Relaxed structures: Hf2Ti6CN3

A uniaxial stress strained Hf2Ti6CN3 along [100]. Positive strain is tensile. Indices refer to the conventional cell of the ordered crystal (C2/m). The atoms and the rest of the lattice relaxed, so that the only stress is the imposed one.

Hf2Ti6CN3 (C2/m), relaxed in PBEsol (VASP):
{"group": "C2/m", "cell": {"a": 10.072, "b": 6.179, "c": 5.025, "beta": 92.37}, "sites": [["C", "2c", 0, 0, 0.5], ["Hf", "4i", 0.1487, 0.5, 0.2066], ["N", "2d", 0, 0.5, 0.5], ["N", "4e", 0.25, 0.25, 0], ["Ti", "4i", 0.1489, 0, 0.2079], ["Ti", "8j", 0.0998, 0.2525, 0.704]]}

Hf2Ti6CN3 (C2/m), -1.5% uniaxial strain along [100], relaxed in r2SCAN (VASP):
{"group": "C2/m", "cell": {"a": 9.987, "b": 6.236, "c": 5.104, "beta": 92.2}, "sites": [["C", "2c", 0, 0, 0.5], ["Hf", "4i", 0.1453, 0.5, 0.1984], ["N", "2d", 0, 0.5, 0.5], ["N", "4e", 0.25, 0.25, 0], ["Ti", "4i", 0.146, 0, 0.2045], ["Ti", "8j", 0.1031, 0.2533, 0.6972]]}

Hf2Ti6CN3 (C2/m), -1.5% uniaxial strain along [100], relaxed in PBEsol (VASP):
{"group": "C2/m", "cell": {"a": 9.92, "b": 6.192, "c": 5.066, "beta": 92.37}, "sites": [["C", "2c", 0, 0, 0.5], ["Hf", "4i", 0.1459, 0.5, 0.2006], ["N", "2d", 0, 0.5, 0.5], ["N", "4e", 0.25, 0.25, 0], ["Ti", "4i", 0.1464, 0, 0.2035], ["Ti", "8j", 0.1026, 0.2528, 0.6985]]}

Hf2Ti6CN3 (C2/m), -3% uniaxial strain along [100], relaxed in r2SCAN (VASP):
{"group": "C2/m", "cell": {"a": 9.834, "b": 6.246, "c": 5.145, "beta": 92.19}, "sites": [["C", "2c", 0, 0, 0.5], ["Hf", "4i", 0.1427, 0.5, 0.1929], ["N", "2d", 0, 0.5, 0.5], ["N", "4e", 0.25, 0.25, 0], ["Ti", "4i", 0.1436, 0, 0.2001], ["Ti", "8j", 0.1058, 0.2537, 0.692]]}

Hf2Ti6CN3 (C2/m), -3% uniaxial strain along [100], relaxed in PBEsol (VASP):
{"group": "C2/m", "cell": {"a": 9.769, "b": 6.202, "c": 5.107, "beta": 92.37}, "sites": [["C", "2c", 0, 0, 0.5], ["Hf", "4i", 0.1433, 0.5, 0.1952], ["N", "2d", 0, 0.5, 0.5], ["N", "4e", 0.25, 0.25, 0], ["Ti", "4i", 0.1442, 0, 0.1996], ["Ti", "8j", 0.1053, 0.2531, 0.6934]]}

Hf2Ti6CN3 (C2/m), -4.5% uniaxial strain along [100], relaxed in r2SCAN (VASP):
{"group": "C2/m", "cell": {"a": 9.682, "b": 6.254, "c": 5.187, "beta": 92.16}, "sites": [["C", "2c", 0, 0, 0.5], ["Hf", "4i", 0.1403, 0.5, 0.1882], ["N", "2d", 0, 0.5, 0.5], ["N", "4e", 0.25, 0.25, 0], ["Ti", "4i", 0.1412, 0, 0.1958], ["Ti", "8j", 0.1085, 0.254, 0.6873]]}

Hf2Ti6CN3 (C2/m), -4.5% uniaxial strain along [100], relaxed in PBEsol (VASP):
{"group": "C2/m", "cell": {"a": 9.618, "b": 6.211, "c": 5.148, "beta": 92.35}, "sites": [["C", "2c", 0, 0, 0.5], ["Hf", "4i", 0.1408, 0.5, 0.1902], ["N", "2d", 0, 0.5, 0.5], ["N", "4e", 0.25, 0.25, 0], ["Ti", "4i", 0.1419, 0, 0.1955], ["Ti", "8j", 0.1079, 0.2533, 0.6885]]}

Hf2Ti6CN3 (C2/m), -4.5% uniaxial strain along [100], other dimensions held, relaxed in r2SCAN (VASP):
{"group": "C2/m", "cell": {"a": 9.682, "b": 6.226, "c": 5.06, "beta": 92.08}, "sites": [["C", "2c", 0, 0, 0.5], ["Hf", "4i", 0.1428, 0.5, 0.1938], ["N", "2d", 0, 0.5, 0.5], ["N", "4e", 0.25, 0.25, 0], ["Ti", "4i", 0.1431, 0, 0.1994], ["Ti", "8j", 0.1061, 0.2533, 0.6925]]}

Hf2Ti6CN3 (C2/m), -4.5% uniaxial strain along [100], other dimensions held, relaxed in PBEsol (VASP):
{"group": "C2/m", "cell": {"a": 9.618, "b": 6.18, "c": 5.025, "beta": 92.27}, "sites": [["C", "2c", 0, 0, 0.5], ["Hf", "4i", 0.1433, 0.5, 0.1954], ["N", "2d", 0, 0.5, 0.5], ["N", "4e", 0.25, 0.25, 0], ["Ti", "4i", 0.1436, 0, 0.1988], ["Ti", "8j", 0.1057, 0.2528, 0.6934]]}
